Computed properties of Ta2Ti3Si4 (P21/c)

Ta2Ti3Si4 was modelled from Zr2Ti3Si4 (P21/c) by replacing Zr by Ta.

How was it computed?
We optimised the atoms and lattice with plane-wave r2SCAN in VASP, keeping the symmetry. For comparison we relaxed it with the machine-learned potential PET-OMAD-S.

Computing times, on virtual CPUs of a shared Intel Xeon server
Method | k-points | One run
r2SCAN (VASP) | 5×5×5 | not given
r2SCAN (GPAW) | 5×5×5 | 9.1 min on 8 CPUs
MS-PBEl (VASP) | 5×5×5 | not given
revTPSS (VASP) | 5×5×5 | not given
HSE06 (VASP) | 3×3×3 | not given
PET-OMAD-S | n/a | under 1 s on 1 CPU
One run is the wall time to compute the 18-atom cell from scratch, at fixed geometry with those k-points, plus any analysis of its bands, orbitals and charges, which differs between methods.

Where are the atoms?
data_Ta2Ti3Si4
_symmetry_space_group_name_H-M 'P21/c'
_symmetry_Int_Tables_number 14
_cell_length_a 6.651
_cell_length_b 6.631
_cell_length_c 6.464
_cell_angle_alpha 90
_cell_angle_beta 109.25
_cell_angle_gamma 90
loop_
_atom_site_label
_atom_site_fract_x
_atom_site_fract_y
_atom_site_fract_z
Si1 0.0125 0.627 0.132
Si2 0.4257 0.0341 0.1481
Ti1 0 0 0
Ti2 0.2504 0.3221 0.2553
Ta1 0.6871 0.3289 0.0563

What does the calculation predict?
Method | Formation energy (eV/atom) | Volume per atom (Å³) | Bulk modulus (GPa)
r2SCAN | −0.758 | 14.95 | n/a
PET-OMAD-S | −0.786 | 14.73 | 166

It has no band gap in r2SCAN.

What is known of its stability?
At 0 K, PET-OMAD-S finds no imaginary vibration at the zone centre.